Relaxed structures: VTaMo2O10

In VTaMo2O10, one Mo atom in 4 was replaced by Nb or W. All runs used one cell of 28 atoms, in which the atoms and the lattice relaxed.

VTaMo2O10 (P4mm), spin-polarized, relaxed in r2SCAN:
{"group": "P4mm", "cell": {"a": 6.902, "c": 3.969}, "sites": [["Mo", "2c", 0, 0.5, 0.4903], ["O", "1a", 0, 0, 0.2647], ["O", "1b", 0.5, 0.5, 0.7665], ["O", "4e", 0, 0.2858, 0.7491], ["O", "4f", 0.2158, 0.5, 0.2531], ["Ta", "1a", 0, 0, 0.8], ["V", "1b", 0.5, 0.5, 0.1792]]}

VTaMo2O10 (P4mm), spin-polarized, relaxed in PBEsol:
{"group": "P4mm", "cell": {"a": 6.872, "c": 3.965}, "sites": [["Mo", "2c", 0, 0.5, 0.4871], ["O", "1a", 0, 0, 0.2687], ["O", "1b", 0.5, 0.5, 0.7668], ["O", "4e", 0, 0.2866, 0.7495], ["O", "4f", 0.2193, 0.5, 0.2532], ["Ta", "1a", 0, 0, 0.8016], ["V", "1b", 0.5, 0.5, 0.1777]]}

Nb substituting for Mo in VTaMo2O10 (P4mm), 1 in 4, spin-polarized, relaxed in r2SCAN:
{"group": "Fmm2", "cell": {"a": 13.79, "b": 13.822, "c": 8.002}, "sites": [["Mo", "4a", 0, 0, 0.4973], ["Mo", "8b", 0.25, 0.25, 0.4941], ["Nb", "4a", 0, 0, 0.9944], ["O", "8c", 0, 0.1068, 0.6232], ["O", "8c", 0, 0.1096, 0.1311], ["O", "8c", 0, 0.248, 0.8819], ["O", "8d", 0.1074, 0, 0.3794], ["O", "8d", 0.1114, 0, 0.8729], ["O", "8d", 0.2478, 0, 0.1335], ["O", "16e", 0.1433, 0.2485, 0.6233], ["O", "16e", 0.25, 0.1427, 0.876], ["Ta", "8c", 0, 0.2479, 0.1534], ["V", "8d", 0.2487, 0, 0.8362]]}

Nb substituting for Mo in VTaMo2O10 (P4mm), 1 in 4, spin-polarized, relaxed in PBEsol:
{"group": "Fmm2", "cell": {"a": 13.733, "b": 13.739, "c": 8.016}, "sites": [["Mo", "4a", 0, 0, 0.4958], ["Mo", "8b", 0.25, 0.25, 0.493], ["Nb", "4a", 0, 0, 0.9924], ["O", "8c", 0, 0.1065, 0.624], ["O", "8c", 0, 0.1088, 0.1307], ["O", "8c", 0, 0.2483, 0.8834], ["O", "8d", 0.109, 0, 0.3794], ["O", "8d", 0.1132, 0, 0.8732], ["O", "8d", 0.2475, 0, 0.134], ["O", "16e", 0.1436, 0.2487, 0.6233], ["O", "16e", 0.2496, 0.1412, 0.3756], ["Ta", "8c", 0, 0.2481, 0.1548], ["V", "8d", 0.2493, 0, 0.8355]]}

W substituting for Mo in VTaMo2O10 (P4mm), 1 in 4, spin-polarized, relaxed in r2SCAN:
{"group": "Fmm2", "cell": {"a": 13.821, "b": 13.859, "c": 7.924}, "sites": [["Mo", "4a", 0, 0, 0.4883], ["Mo", "8b", 0.25, 0.25, 0.496], ["O", "8c", 0, 0.1068, 0.8772], ["O", "8c", 0, 0.1111, 0.3768], ["O", "8c", 0, 0.2499, 0.6332], ["O", "8d", 0.1064, 0, 0.1277], ["O", "8d", 0.1082, 0, 0.6228], ["O", "8d", 0.2483, 0, 0.8819], ["O", "16e", 0.1427, 0.2499, 0.3767], ["O", "16e", 0.2494, 0.1427, 0.1243], ["Ta", "8d", 0.2465, 0, 0.649], ["V", "8c", 0, 0.2489, 0.34], ["W", "4a", 0, 0, 0.9984]]}

W substituting for Mo in VTaMo2O10 (P4mm), 1 in 4, spin-polarized, relaxed in PBEsol (doubtful):
{"group": "Fmm2", "cell": {"a": 13.762, "b": 13.77, "c": 7.92}, "sites": [["Mo", "4a", 0, 0, 0.9923], ["Mo", "8b", 0.25, 0.25, 0.4931], ["O", "8c", 0, 0.1064, 0.6272], ["O", "8c", 0, 0.1068, 0.1242], ["O", "8c", 0, 0.2489, 0.3845], ["O", "8d", 0.1087, 0, 0.3762], ["O", "8d", 0.11, 0, 0.8758], ["O", "8d", 0.2494, 0, 0.6329], ["O", "16e", 0.143, 0.2498, 0.1243], ["O", "16e", 0.2495, 0.1402, 0.8767], ["Ta", "8c", 0, 0.2484, 0.1506], ["V", "8d", 0.2487, 0, 0.8391], ["W", "4a", 0, 0, 0.4962]]}
